Crystal record: CuNi3O4 (Fmmm)

CuNi3O4 was modelled from SnO (P4/nmm) by replacing 25% of the Sn by Cu in an ordered pattern, then replacing Sn by Ni.

How was it computed?
We optimised the atoms and lattice with plane-wave rev-vdW-DF2 in VASP, keeping the symmetry.

Computing times, on virtual CPUs of a shared server
Method | k-points | One run
rev-vdW-DF2 (VASP) | 5×5×4 | 5.1 min on 12 CPUs
One run is the wall time to compute the 16-atom cell from scratch, at fixed geometry with those k-points, plus any analysis of its bands, orbitals and charges, which differs between methods.

The cell's proportions changed by 83% as it relaxed. To within 0.02 Å, the relaxed crystal has the higher symmetry I4/mmm. In a test of crystals so near a higher symmetry, about one in twenty had stopped over 1 meV per atom short of its minimum. rev-vdW-DF2 often misses the gap of magnetic compounds like this one. Bulk CuNi3O4 was computed with one antiparallel order, which can lower its symmetry. At its relaxed geometry under rev-vdW-DF2, the parallel order ends within 15 meV per magnetic atom, so the true order is left open.

Where are the atoms?
Orthorhombic, Fmmm (No. 69), with a = 5.792 Å, b = 5.794 Å, c = 8.733 Å
O 8i (0, 0, 0.279), 8e (1/4, 1/4, 0)
Cu 4a (0, 0, 0)
Ni 4b (0, 0, 1/2), 8f (1/4, 1/4, 1/4)

What does the calculation predict?
Property | rev-vdW-DF2
Formation energy (eV/atom) | −0.682
Spin moment per atom (μB) | 0.37
Volume per atom (Å³) | 9.16

It has no band gap in rev-vdW-DF2.